Relaxed structures: SnGeSeTe

In SnGeSeTe, every Ge atom was replaced by Zn, Cd or Pb. Each began in the structure of SnGeSeTe, and the atoms and the lattice relaxed within its symmetry.

SnGeSeTe (P4/mmm), unstable to distortion according to a learned potential, relaxed in r2SCAN (VASP):
{"group": "P4/mmm", "cell": {"a": 4.226, "c": 6.073}, "sites": [["Ge", "1a", 0, 0, 0], ["Se", "1b", 0, 0, 0.5], ["Sn", "1d", 0.5, 0.5, 0.5], ["Te", "1c", 0.5, 0.5, 0]]}

SnGeSeTe (P4/mmm), unstable to distortion according to a learned potential, relaxed in LDA (CP2K):
{"group": "P4/mmm", "cell": {"a": 4.157, "c": 5.955}, "sites": [["Ge", "1a", 0, 0, 0], ["Se", "1b", 0, 0, 0.5], ["Sn", "1d", 0.5, 0.5, 0.5], ["Te", "1c", 0.5, 0.5, 0]]}

SnZnSeTe (P4/mmm), unstable to distortion according to a learned potential, relaxed in PBE (Quantum ESPRESSO):
{"group": "P4/mmm", "cell": {"a": 4.132, "c": 6.128}, "sites": [["Se", "1b", 0, 0, 0.5], ["Sn", "1d", 0.5, 0.5, 0.5], ["Te", "1c", 0.5, 0.5, 0], ["Zn", "1a", 0, 0, 0]]}

SnZnSeTe (P4/mmm), unstable to distortion according to a learned potential, relaxed in LDA (CP2K):
{"group": "P4/mmm", "cell": {"a": 4.034, "c": 5.925}, "sites": [["Se", "1b", 0, 0, 0.5], ["Sn", "1d", 0.5, 0.5, 0.5], ["Te", "1c", 0.5, 0.5, 0], ["Zn", "1a", 0, 0, 0]]}

SnCdSeTe (P4/mmm), unstable to distortion according to a learned potential, relaxed in r2SCAN (VASP):
{"group": "P4/mmm", "cell": {"a": 4.24, "c": 6.142}, "sites": [["Cd", "1a", 0, 0, 0], ["Se", "1b", 0, 0, 0.5], ["Sn", "1d", 0.5, 0.5, 0.5], ["Te", "1c", 0.5, 0.5, 0]]}

SnCdSeTe (P4/mmm), unstable to distortion according to a learned potential, relaxed in LDA (CP2K):
{"group": "P4/mmm", "cell": {"a": 4.168, "c": 6.005}, "sites": [["Cd", "1a", 0, 0, 0], ["Se", "1b", 0, 0, 0.5], ["Sn", "1d", 0.5, 0.5, 0.5], ["Te", "1c", 0.5, 0.5, 0]]}

SnPbSeTe (P4/mmm), unstable to distortion according to a learned potential, relaxed in r2SCAN (VASP):
{"group": "P4/mmm", "cell": {"a": 4.463, "c": 6.276}, "sites": [["Pb", "1a", 0, 0, 0], ["Se", "1b", 0, 0, 0.5], ["Sn", "1d", 0.5, 0.5, 0.5], ["Te", "1c", 0.5, 0.5, 0]]}

SnCdSeTe (P4/mmm), held on the lattice of SnGeSeTe, relaxed in r2SCAN (VASP):
{"group": "P4/mmm", "cell": {"a": 4.225, "c": 6.084}, "sites": [["Cd", "1a", 0, 0, 0], ["Se", "1b", 0, 0, 0.5], ["Sn", "1d", 0.5, 0.5, 0.5], ["Te", "1c", 0.5, 0.5, 0]]}

SnCdSeTe (P4/mmm), held on the lattice of SnGeSeTe, relaxed in PBE (Quantum ESPRESSO):
{"group": "P4/mmm", "cell": {"a": 4.256, "c": 6.129}, "sites": [["Cd", "1a", 0, 0, 0], ["Se", "1b", 0, 0, 0.5], ["Sn", "1d", 0.5, 0.5, 0.5], ["Te", "1c", 0.5, 0.5, 0]]}

SnCdSeTe (P4/mmm), held on the lattice of SnGeSeTe, relaxed in LDA (CP2K):
{"group": "P4/mmm", "cell": {"a": 4.153, "c": 5.966}, "sites": [["Cd", "1a", 0, 0, 0], ["Se", "1b", 0, 0, 0.5], ["Sn", "1d", 0.5, 0.5, 0.5], ["Te", "1c", 0.5, 0.5, 0]]}
